K2HfTaO6 (Fm-3m)

The starting structure is a calculated one from the Alexandria database (agm004935475).

How was it computed?
We optimised the atoms and lattice with plane-wave r2SCAN in our DFT code, keeping the symmetry. For comparison we relaxed it with the hybrid HSE06 (our DFT code), PBEsol (our DFT code) and the machine-learned potential SevenNet-l3i5.

Computing times, on virtual CPUs of a shared AMD EPYC server
Method | k-points | One run
r2SCAN (our DFT code) | 7×7×7 | 21 s on 1 CPU
PBEsol (our DFT code) | 7×7×7 | 13 s on 1 CPU
SCAN+rVV10 (VASP) | 7×7×7 | not given
MS2 (VASP) | 7×7×7 | not given
HSE06 (our DFT code) | 7×7×7 | 27 s on 6 CPUs
SevenNet-l3i5 | n/a | under 1 s on 1 CPU
One run is the wall time to compute the 10-atom cell from scratch, at fixed geometry with those k-points, plus any analysis of its bands, orbitals and charges, which differs between methods.

HSE06 tends to make a metal's bands too wide and its moments too large, so a GGA is often nearer to measurement. The density of states is a broadened average over interpolated bands, and can be 20% or more from the value at the Fermi level itself.

Where are the atoms?
data_K2HfTaO6
_symmetry_space_group_name_H-M 'Fm-3m'
_symmetry_Int_Tables_number 225
_cell_length_a 8.141
_cell_length_b 8.141
_cell_length_c 8.141
_cell_angle_alpha 90
_cell_angle_beta 90
_cell_angle_gamma 90
loop_
_atom_site_label
_atom_site_fract_x
_atom_site_fract_y
_atom_site_fract_z
O1 0 0 0.2558
K1 0.25 0.25 0.25
Hf1 0 0 0
Ta1 0 0 0.5

What is known of its stability?
At 0 K, r2SCAN finds no imaginary vibration in a supercell of 80 atoms.

What does the calculation predict?
Property | r2SCAN | HSE06 | PBEsol | SevenNet-l3i5
Formation energy (eV/atom) | −2.826 | −2.576 | −2.649 | −2.619
Volume per atom (Å³) | 13.49 | 13.49 | 13.42 | 13.79
Bulk modulus (GPa) | n/a | 176 | 171 | 164
Density of states at E_F (states/eV per atom) | 0.52 | 0.45 | 0.52 | n/a
Shear modulus (GPa) | n/a | 103 | 99 | 79
Debye temperature from elasticity (K) | n/a | 550 | 539 | 486
Highest phonon at Γ (cm⁻¹) | n/a | 879 | 862 | 848

It has no band gap in r2SCAN, and the states at the Fermi level are mainly O p. It has none in HSE06 either.